Relaxed structures: MgGaTlSe2Te2

Shear strain was applied to MgGaTlSe2Te2 between [001] and [010]. The strain is the decrease of the right angle between them, in hundredths of a radian. Indices refer to the conventional cell of the ordered crystal (C2). On the tetragonal axes of the simpler crystal in which Se and Te aren't told apart, [001] is of the type <100> and [010] is of the type <001>. Only the atoms relaxed in the strained cells.

MgGaTlSe2Te2 (C2), relaxed in HSE06 (our DFT code):
{"group": "C2", "cell": {"a": 8.401, "b": 12.001, "c": 5.945, "beta": 133.48}, "sites": [["Ga", "2a", 0, 0.4931, 0], ["Mg", "2a", 0, 0.9997, 0], ["Se", "4c", 0.2475, 0.6128, 0.0279], ["Te", "4c", 0.2058, 0.3598, 0.4816], ["Tl", "2b", 0, 0.7348, 0.5]]}

MgGaTlSe2Te2 (C2), relaxed in r2SCAN+SOC (our DFT code):
{"group": "C2", "cell": {"a": 8.412, "b": 11.985, "c": 5.942, "beta": 133.6}, "sites": [["Ga", "2a", 0, 0.4931, 0], ["Mg", "2a", 0, 0.0006, 0], ["Se", "4c", 0.2493, 0.6126, 0.0324], ["Te", "4c", 0.205, 0.3595, 0.4823], ["Tl", "2b", 0, 0.735, 0.5]]}

MgGaTlSe2Te2 (C2), relaxed in AM05 (SIESTA):
{"group": "C2", "cell": {"a": 8.414, "b": 12.09, "c": 5.935, "beta": 133.59}, "sites": [["Ga", "2a", 0, 0.4926, 0], ["Mg", "2a", 0, 0.9999, 0], ["Se", "4c", 0.2452, 0.1148, 0.9554], ["Te", "4c", 0.1981, 0.3578, 0.4816], ["Tl", "2b", 0, 0.7351, 0.5]]}

MgGaTlSe2Te2 (C2), +1.5% shear strain between [001] and [010], relaxed in HSE06 (our DFT code):
7
Lattice="-2.9517 -6.0213 -3.0335 -2.8614 5.9776 -3.034 5.9452 0.0445 -0.0301" pbc="T T T"
Mg 0.121 -0.003 -6.089
Se -4.178 1.315 -4.543
Te -1.241 -1.708 -4.299
Ga -2.898 -0.104 -3.034
Tl 0.085 2.819 -3.037
Te 1.37 -1.655 -1.804
Se 4.314 1.393 -1.569

MgGaTlSe2Te2 (C2), +1.5% shear strain between [001] and [010], relaxed in PBEsol (our DFT code):
7
Lattice="-2.9207 -5.9434 -3.0116 -2.8318 5.9003 -3.0116 5.8517 0.0439 0.0004" pbc="T T T"
Mg 0.088 0.012 -6.011
Se -4.066 1.331 -4.564
Te -1.184 -1.732 -4.199
Ga -2.869 -0.106 -3.012
Tl 0.069 2.794 -3
Te 1.278 -1.677 -1.828
Se 4.171 1.406 -1.476

MgGaTlSe2Te2 (C2), +1.5% shear strain between [001] and [010], relaxed in r2SCAN (our DFT code):
7
Lattice="-2.9549 -6.0265 -3.0381 -2.8647 5.9827 -3.0384 5.9387 0.0445 -0.0175" pbc="T T T"
Mg 0.108 0.007 -6.086
Se -4.162 1.311 -4.564
Te -1.237 -1.709 -4.29
Ga -2.902 -0.104 -3.039
Tl 0.079 2.823 -3.035
Te 1.353 -1.658 -1.81
Se 4.284 1.387 -1.544

MgGaTlSe2Te2 (C2), +1.5% shear strain between [001] and [010], relaxed in r2SCAN+SOC (our DFT code):
7
Lattice="-2.9559 -6.013 -3.0368 -2.8657 5.9693 -3.0371 5.942 0.0444 -0.0187" pbc="T T T"
Mg 0.11 0.008 -6.084
Se -4.168 1.311 -4.559
Te -1.24 -1.709 -4.294
Ga -2.903 -0.104 -3.037
Tl 0.079 2.817 -3.034
Te 1.357 -1.658 -1.805
Se 4.292 1.387 -1.548

MgGaTlSe2Te2 (C2), +1.5% shear strain between [001] and [010], relaxed in AM05 (SIESTA):
7
Lattice="-2.9539 -6.0665 -3.0395 -2.8638 6.0225 -3.0398 5.9344 0.0448 -0.0154" pbc="T T T"
Mg 0.105 -0.001 -6.085
Se -4.125 1.349 -4.598
Te -1.205 -1.746 -4.253
Ga -2.901 -0.111 -3.041
Tl 0.078 2.844 -3.035
Te 1.319 -1.691 -1.846
Se 4.245 1.427 -1.514

MgGaTlSe2Te2 (C2), +3% shear strain between [001] and [010], relaxed in HSE06 (our DFT code):
7
Lattice="-2.9968 -6.0431 -3.0333 -2.8163 5.9557 -3.0342 5.9452 0.0889 -0.0301" pbc="T T T"
Mg 0.11 -0.003 -6.081
Se -4.177 1.275 -4.55
Te -1.244 -1.734 -4.302
Ga -2.89 -0.125 -3.033
Tl 0.104 2.82 -3.026
Te 1.368 -1.628 -1.808
Se 4.316 1.432 -1.576

MgGaTlSe2Te2 (C2), +3% shear strain between [001] and [010], relaxed in PBEsol (our DFT code):
7
Lattice="-2.9651 -5.965 -3.0116 -2.7874 5.8787 -3.0116 5.8517 0.0878 0.0004" pbc="T T T"
Mg 0.077 0.012 -6
Se -4.065 1.294 -4.572
Te -1.187 -1.758 -4.2
Ga -2.862 -0.126 -3.013
Tl 0.088 2.795 -2.989
Te 1.276 -1.649 -1.831
Se 4.174 1.442 -1.485

MgGaTlSe2Te2 (C2), +3% shear strain between [001] and [010], relaxed in r2SCAN (our DFT code):
7
Lattice="-3 -6.0483 -3.038 -2.8197 5.9609 -3.0385 5.9387 0.089 -0.0175" pbc="T T T"
Mg 0.098 0.007 -6.077
Se -4.162 1.273 -4.571
Te -1.239 -1.733 -4.293
Ga -2.895 -0.125 -3.039
Tl 0.098 2.823 -3.022
Te 1.351 -1.631 -1.814
Se 4.287 1.425 -1.551

MgGaTlSe2Te2 (C2), +3% shear strain between [001] and [010], relaxed in r2SCAN+SOC (our DFT code):
7
Lattice="-3.001 -6.0348 -3.0367 -2.8206 5.9475 -3.0373 5.942 0.0888 -0.0187" pbc="T T T"
Mg 0.1 0.008 -6.076
Se -4.167 1.273 -4.566
Te -1.243 -1.733 -4.297
Ga -2.896 -0.125 -3.037
Tl 0.098 2.817 -3.022
Te 1.355 -1.632 -1.809
Se 4.295 1.425 -1.555

MgGaTlSe2Te2 (C2), +3% shear strain between [001] and [010], relaxed in AM05 (SIESTA):
7
Lattice="-2.9989 -6.0885 -3.0394 -2.8187 6.0005 -3.0399 5.9344 0.0896 -0.0154" pbc="T T T"
Mg 0.095 -0.002 -6.072
Se -4.123 1.311 -4.606
Te -1.208 -1.773 -4.255
Ga -2.894 -0.132 -3.041
Tl 0.097 2.844 -3.025
Te 1.316 -1.662 -1.849
Se 4.249 1.464 -1.523

MgGaTlSe2Te2 (C2), +4.5% shear strain between [001] and [010], relaxed in HSE06 (our DFT code):
7
Lattice="-3.0419 -6.065 -3.033 -2.7712 5.9339 -3.0344 5.9452 0.1334 -0.0301" pbc="T T T"
Mg 0.098 -0.003 -6.072
Se -4.177 1.235 -4.557
Te -1.246 -1.759 -4.304
Ga -2.882 -0.147 -3.033
Tl 0.124 2.821 -3.015
Te 1.366 -1.601 -1.811
Se 4.32 1.47 -1.584

MgGaTlSe2Te2 (C2), +4.5% shear strain between [001] and [010], relaxed in PBEsol (our DFT code):
7
Lattice="-3.0095 -5.9865 -3.0116 -2.743 5.8571 -3.0116 5.8517 0.1316 0.0004" pbc="T T T"
Mg 0.065 0.012 -5.988
Se -4.063 1.256 -4.581
Te -1.189 -1.784 -4.201
Ga -2.856 -0.147 -3.014
Tl 0.109 2.797 -2.978
Te 1.273 -1.621 -1.835
Se 4.179 1.478 -1.495

MgGaTlSe2Te2 (C2), +4.5% shear strain between [001] and [010], relaxed in r2SCAN (our DFT code):
7
Lattice="-3.0451 -6.0702 -3.0379 -2.7746 5.939 -3.0387 5.9387 0.1335 -0.0175" pbc="T T T"
Mg 0.086 0.007 -6.068
Se -4.161 1.233 -4.578
Te -1.241 -1.758 -4.294
Ga -2.888 -0.147 -3.039
Tl 0.118 2.826 -3.01
Te 1.349 -1.604 -1.817
Se 4.29 1.463 -1.561

MgGaTlSe2Te2 (C2), +4.5% shear strain between [001] and [010], relaxed in r2SCAN+SOC (our DFT code):
7
Lattice="-3.0461 -6.0566 -3.0366 -2.7755 5.9257 -3.0374 5.942 0.1332 -0.0187" pbc="T T T"
Mg 0.089 0.008 -6.067
Se -4.167 1.234 -4.572
Te -1.246 -1.758 -4.3
Ga -2.888 -0.147 -3.037
Tl 0.118 2.819 -3.01
Te 1.353 -1.605 -1.812
Se 4.298 1.462 -1.563

MgGaTlSe2Te2 (C2), +4.5% shear strain between [001] and [010], relaxed in AM05 (SIESTA):
7
Lattice="-3.044 -6.1105 -3.0393 -2.7737 5.9785 -3.04 5.9344 0.1344 -0.0154" pbc="T T T"
Mg 0.081 -0.002 -6.061
Se -4.123 1.272 -4.615
Te -1.21 -1.798 -4.255
Ga -2.887 -0.154 -3.042
Tl 0.119 2.846 -3.014
Te 1.314 -1.633 -1.851
Se 4.253 1.502 -1.533
